Lu4GaNbO10 (Cc)

Lu4GaNbO10 was modelled from Lu4AlNbO10 (Cc; itself made from Lu2SiO5 by substitution) by replacing Al by Ga.

How was it computed?
The geometry is from PBE (420 eV cutoff) under symmetry constraints. Single-point runs followed with the hybrid HSE06. Values from the machine-learned potential SevenNet-0+D3(BJ) follow a separate relaxation.

Computing times, on virtual CPUs of a shared Intel Xeon (Granite Rapids) server
Method | k-points | One run
PBE | 3×3×3 | 2.9 min on 4 CPUs
r2SCAN | 3×3×3 | 4.1 min on 2 CPUs
HSE06 | 2×2×2 | 11 min on 6 CPUs
SevenNet-0+D3(BJ) | n/a | under 1 s on 1 CPU
One run is the wall time to compute the 32-atom cell from scratch, at fixed geometry with those k-points, plus any analysis of its bands, orbitals and charges, which differs between methods.

Where are the atoms?
data_Lu4GaNbO10
_symmetry_space_group_name_H-M 'Cc'
_symmetry_Int_Tables_number 9
_cell_length_a 14.892
_cell_length_b 6.954
_cell_length_c 10.757
_cell_angle_alpha 90
_cell_angle_beta 121.3
_cell_angle_gamma 90
loop_
_atom_site_label
_atom_site_fract_x
_atom_site_fract_y
_atom_site_fract_z
O1 0.4951 0.1172 0.1302
O2 0.0087 0.5937 0.3995
O3 0.1987 0.0849 0.947
O4 0.2993 0.4067 0.0577
O5 0.3013 0.1768 0.2996
O6 0.1989 0.6703 0.1941
O7 0.0832 0.0366 0.1462
O8 0.4301 0.5537 0.3683
O9 0.1288 0.3173 0.3666
O10 0.3515 0.1922 0.5911
Ga1 0.3162 0.6078 0.1813
Nb1 0.1903 0.1142 0.3271
Lu1 0.3643 0.1201 0.1536
Lu2 0.1428 0.6286 0.3497
Lu3 0.4463 0.2898 0.4936
Lu4 0.0446 0.2845 0.4943

What does the calculation predict?
Property | PBE | HSE06 | SevenNet-0+D3(BJ)
Band gap (eV) | 3.43 | 5.00 | n/a
Formation energy (eV/atom) | −3.021 | n/a | −3.182
Volume per atom (Å³) | 14.87 | n/a | 14.08
Bulk modulus (GPa) | n/a | n/a | 89

In PBE the gap is indirect; the valence edge is mainly O p.

What is known of its stability?
At 0 K, SevenNet-0+D3(BJ) finds no imaginary vibration in a supercell of 64 atoms.